Relaxed structures: Ca2AgZn3Sn4

In Ca2AgZn3Sn4, one Sn atom in 12 (site 2 of 3) was replaced by Ga, Ge or Pb. All runs used one cell of 30 atoms, in which the atoms and the lattice relaxed.

Ca2AgZn3Sn4 (C222), relaxed in r2SCAN (our DFT code):
{"group": "C222", "cell": {"a": 6.379, "b": 6.397, "c": 11.554}, "sites": [["Ag", "2a", 0, 0, 0], ["Ca", "4k", 0.25, 0.25, 0.2373], ["Sn", "2c", 0, 0.5, 0.5], ["Sn", "2d", 0, 0, 0.5], ["Sn", "4k", 0.25, 0.25, 0.8623], ["Zn", "2b", 0, 0.5, 0], ["Zn", "4k", 0.25, 0.25, 0.6404]]}

Ca2AgZn3Sn4 (C222), relaxed in LDA (CP2K):
{"group": "C222", "cell": {"a": 6.254, "b": 6.28, "c": 11.341}, "sites": [["Ag", "2a", 0, 0, 0], ["Ca", "4k", 0.25, 0.25, 0.2346], ["Sn", "2c", 0, 0.5, 0.5], ["Sn", "2d", 0, 0, 0.5], ["Sn", "4k", 0.25, 0.25, 0.8625], ["Zn", "2b", 0, 0.5, 0], ["Zn", "4k", 0.25, 0.25, 0.6409]]}

Ga substituting for Sn (site 2 of 3) in Ca2AgZn3Sn4 (C222), 1 in 12, relaxed in r2SCAN (our DFT code):
{"group": "C222", "cell": {"a": 6.308, "b": 19.057, "c": 11.546}, "sites": [["Ag", "2a", 0, 0, 0], ["Ag", "4g", 0, 0.3336, 0], ["Ca", "4k", 0.25, 0.25, 0.757], ["Ca", "8l", 0.2497, 0.4167, 0.2428], ["Ga", "2d", 0, 0, 0.5], ["Sn", "2c", 0, 0.5, 0.5], ["Sn", "4h", 0, 0.1634, 0.5], ["Sn", "4h", 0, 0.3353, 0.5], ["Sn", "4k", 0.25, 0.25, 0.1387], ["Sn", "8l", 0.2494, 0.4168, 0.8601], ["Zn", "2b", 0, 0.5, 0], ["Zn", "4g", 0, 0.1658, 0], ["Zn", "4k", 0.25, 0.25, 0.3612], ["Zn", "8l", 0.2342, 0.077, 0.6379]]}

Ga substituting for Sn (site 2 of 3) in Ca2AgZn3Sn4 (C222), 1 in 12, relaxed in PBEsol (our DFT code):
{"group": "C222", "cell": {"a": 6.259, "b": 18.884, "c": 11.476}, "sites": [["Ag", "2a", 0, 0, 0], ["Ag", "4g", 0, 0.3336, 0], ["Ca", "4k", 0.25, 0.25, 0.7573], ["Ca", "8l", 0.2497, 0.4167, 0.2423], ["Ga", "2d", 0, 0, 0.5], ["Sn", "2c", 0, 0.5, 0.5], ["Sn", "4h", 0, 0.1636, 0.5], ["Sn", "4h", 0, 0.3352, 0.5], ["Sn", "4k", 0.25, 0.25, 0.1382], ["Sn", "8l", 0.2493, 0.4167, 0.8604], ["Zn", "2b", 0, 0.5, 0], ["Zn", "4g", 0, 0.1657, 0], ["Zn", "4k", 0.25, 0.25, 0.3606], ["Zn", "8l", 0.2339, 0.0769, 0.6384]]}

Ga substituting for Sn (site 2 of 3) in Ca2AgZn3Sn4 (C222), 1 in 12, relaxed in LDA (CP2K):
{"group": "C222", "cell": {"a": 6.188, "b": 18.688, "c": 11.334}, "sites": [["Ag", "2a", 0, 0, 0], ["Ag", "4g", 0, 0.3337, 0], ["Ca", "4k", 0.25, 0.25, 0.7592], ["Ca", "8l", 0.2498, 0.4167, 0.2405], ["Ga", "2d", 0, 0, 0.5], ["Sn", "2c", 0, 0.5, 0.5], ["Sn", "4h", 0, 0.1636, 0.5], ["Sn", "4h", 0, 0.3353, 0.5], ["Sn", "4k", 0.25, 0.25, 0.1385], ["Sn", "8l", 0.2493, 0.4168, 0.8599], ["Zn", "2b", 0, 0.5, 0], ["Zn", "4g", 0, 0.1656, 0], ["Zn", "4k", 0.25, 0.25, 0.3607], ["Zn", "8l", 0.2328, 0.0765, 0.6382]]}

Ge substituting for Sn (site 2 of 3) in Ca2AgZn3Sn4 (C222), 1 in 12, relaxed in r2SCAN (our DFT code):
{"group": "C222", "cell": {"a": 6.367, "b": 19.009, "c": 11.507}, "sites": [["Ag", "2a", 0, 0, 0], ["Ag", "4g", 0, 0.335, 0], ["Ca", "4k", 0.25, 0.25, 0.7596], ["Ca", "8l", 0.2482, 0.4161, 0.2414], ["Ge", "2d", 0, 0, 0.5], ["Sn", "2c", 0, 0.5, 0.5], ["Sn", "4h", 0, 0.1651, 0.5], ["Sn", "4h", 0, 0.3341, 0.5], ["Sn", "4k", 0.25, 0.25, 0.1365], ["Sn", "8l", 0.2492, 0.0826, 0.8595], ["Zn", "2b", 0, 0.5, 0], ["Zn", "4g", 0, 0.165, 0], ["Zn", "4k", 0.25, 0.25, 0.3595], ["Zn", "8l", 0.237, 0.0782, 0.6363]]}

Ge substituting for Sn (site 2 of 3) in Ca2AgZn3Sn4 (C222), 1 in 12, relaxed in PBEsol (our DFT code):
{"group": "C222", "cell": {"a": 6.309, "b": 18.862, "c": 11.442}, "sites": [["Ag", "2a", 0, 0, 0], ["Ag", "4g", 0, 0.335, 0], ["Ca", "4k", 0.25, 0.25, 0.76], ["Ca", "8l", 0.2483, 0.4161, 0.2407], ["Ge", "2d", 0, 0, 0.5], ["Sn", "2c", 0, 0.5, 0.5], ["Sn", "4h", 0, 0.165, 0.5], ["Sn", "4h", 0, 0.3342, 0.5], ["Sn", "4k", 0.25, 0.25, 0.136], ["Sn", "8l", 0.2494, 0.0827, 0.8599], ["Zn", "2b", 0, 0.5, 0], ["Zn", "4g", 0, 0.165, 0], ["Zn", "4k", 0.25, 0.25, 0.3589], ["Zn", "8l", 0.2367, 0.0781, 0.637]]}

Ge substituting for Sn (site 2 of 3) in Ca2AgZn3Sn4 (C222), 1 in 12, relaxed in LDA (CP2K):
{"group": "C222", "cell": {"a": 6.24, "b": 18.665, "c": 11.303}, "sites": [["Ag", "2a", 0, 0, 0], ["Ag", "4g", 0, 0.3351, 0], ["Ca", "4k", 0.25, 0.25, 0.7622], ["Ca", "8l", 0.2487, 0.4161, 0.2388], ["Ge", "2d", 0, 0, 0.5], ["Sn", "2c", 0, 0.5, 0.5], ["Sn", "4h", 0, 0.1652, 0.5], ["Sn", "4h", 0, 0.3342, 0.5], ["Sn", "4k", 0.25, 0.25, 0.1362], ["Sn", "8l", 0.2495, 0.0826, 0.8594], ["Zn", "2b", 0, 0.5, 0], ["Zn", "4g", 0, 0.1647, 0], ["Zn", "4k", 0.25, 0.25, 0.3589], ["Zn", "8l", 0.2366, 0.0781, 0.6369]]}

Pb substituting for Sn (site 2 of 3) in Ca2AgZn3Sn4 (C222), 1 in 12, relaxed in r2SCAN (our DFT code):
{"group": "C222", "cell": {"a": 6.392, "b": 19.276, "c": 11.566}, "sites": [["Ag", "2a", 0, 0, 0], ["Ag", "4g", 0, 0.333, 0], ["Ca", "4k", 0.25, 0.25, 0.7646], ["Ca", "8l", 0.2495, 0.0835, 0.2348], ["Pb", "2d", 0, 0, 0.5], ["Sn", "2c", 0, 0.5, 0.5], ["Sn", "4h", 0, 0.1673, 0.5], ["Sn", "4h", 0, 0.3323, 0.5], ["Sn", "4k", 0.25, 0.25, 0.1376], ["Sn", "8l", 0.2499, 0.0835, 0.8632], ["Zn", "2b", 0, 0.5, 0], ["Zn", "4g", 0, 0.1672, 0], ["Zn", "4k", 0.25, 0.25, 0.3593], ["Zn", "8l", 0.2414, 0.414, 0.6418]]}

Pb substituting for Sn (site 2 of 3) in Ca2AgZn3Sn4 (C222), 1 in 12, relaxed in PBEsol (our DFT code):
{"group": "C222", "cell": {"a": 6.336, "b": 19.119, "c": 11.497}, "sites": [["Ag", "2a", 0, 0, 0], ["Ag", "4g", 0, 0.3329, 0], ["Ca", "4k", 0.25, 0.25, 0.7655], ["Ca", "8l", 0.2495, 0.0835, 0.2337], ["Pb", "2d", 0, 0, 0.5], ["Sn", "2c", 0, 0.5, 0.5], ["Sn", "4h", 0, 0.1672, 0.5], ["Sn", "4h", 0, 0.3324, 0.5], ["Sn", "4k", 0.25, 0.25, 0.1372], ["Sn", "8l", 0.2498, 0.0835, 0.8639], ["Zn", "2b", 0, 0.5, 0], ["Zn", "4g", 0, 0.1673, 0], ["Zn", "4k", 0.25, 0.25, 0.3586], ["Zn", "8l", 0.2413, 0.414, 0.6426]]}

Pb substituting for Sn (site 2 of 3) in Ca2AgZn3Sn4 (C222), 1 in 12, relaxed in LDA (CP2K):
{"group": "C222", "cell": {"a": 6.266, "b": 18.901, "c": 11.352}, "sites": [["Ag", "2a", 0, 0, 0], ["Ag", "4g", 0, 0.3331, 0], ["Ca", "4k", 0.25, 0.25, 0.767], ["Ca", "8l", 0.2498, 0.0835, 0.2326], ["Pb", "2d", 0, 0, 0.5], ["Sn", "2c", 0, 0.5, 0.5], ["Sn", "4h", 0, 0.1671, 0.5], ["Sn", "4h", 0, 0.3324, 0.5], ["Sn", "4k", 0.25, 0.25, 0.1375], ["Sn", "8l", 0.2498, 0.0835, 0.8632], ["Zn", "2b", 0, 0.5, 0], ["Zn", "4g", 0, 0.1671, 0], ["Zn", "4k", 0.25, 0.25, 0.3588], ["Zn", "8l", 0.2428, 0.4144, 0.6419]]}
